Monoclinic WMoO5 from first principles

WMoO5 was derived from TiMoO5 (Pm; itself made from Ta2O5 by substitution) by replacing Ti by W, then rearranging the W and Mo atoms into a pattern of space group C2/m.

Method
The geometry is from PBEsol (VASP, 520 eV cutoff) under symmetry constraints. Single-point runs followed with the hybrid HSE06 (VASP). Values from the machine-learned potential PET-OMat-S follow a separate relaxation.

Computing times, on virtual CPUs of a shared server
Method | k-points | One run
PBEsol (VASP) | 6×6×5 | 2.4 min on 8 CPUs
r2SCAN (VASP) | 6×6×5 | 4.9 min on 8 CPUs
HSE06 (VASP) | 3×3×3 | 16 min on 16 CPUs
PET-OMat-S | n/a | under 1 s on 1 CPU
One run is the wall time to compute the 14-atom cell from scratch, at fixed geometry with those k-points, plus any analysis of its bands, orbitals and charges, which differs between methods.

Bulk WMoO5 (C2/m order with 86% unlike pairs) was computed with parallel spins. At its relaxed geometry under PBEsol, one antiparallel start ends within 15 meV per magnetic atom, so the true order is left open.

Structure
data_WMoO5
_symmetry_space_group_name_H-M 'C2/m'
_symmetry_Int_Tables_number 12
_cell_length_a 7.719
_cell_length_b 7.566
_cell_length_c 6.604
_cell_angle_alpha 90
_cell_angle_beta 107.37
_cell_angle_gamma 90
loop_
_atom_site_label
_atom_site_fract_x
_atom_site_fract_y
_atom_site_fract_z
O1 0.1756 0.2505 0.1993
O2 0.0877 0 0.8683
O3 0.4055 0 0.1381
O4 0.2492 0 0.5002
W1 0.1778 0 0.21
Mo1 0.6756 0 0.1979

Properties
Formation energy (eV/atom): PBEsol gives −2.077
Spin moment per atom (μB): PBEsol gives 0.14, HSE06 gives 0.21
Volume per atom (Å³): PBEsol gives 13.15, PET-OMat-S gives 14.14
Bulk modulus (GPa): PET-OMat-S gives 171

It has no band gap in PBEsol, and the states at the Fermi level are mainly Mo d and W d.

Stability
At 0 K, PET-OMat-S finds no imaginary vibration at the zone centre. In PBEsol another ordering, of space group C2/m, lies 10 meV/atom lower.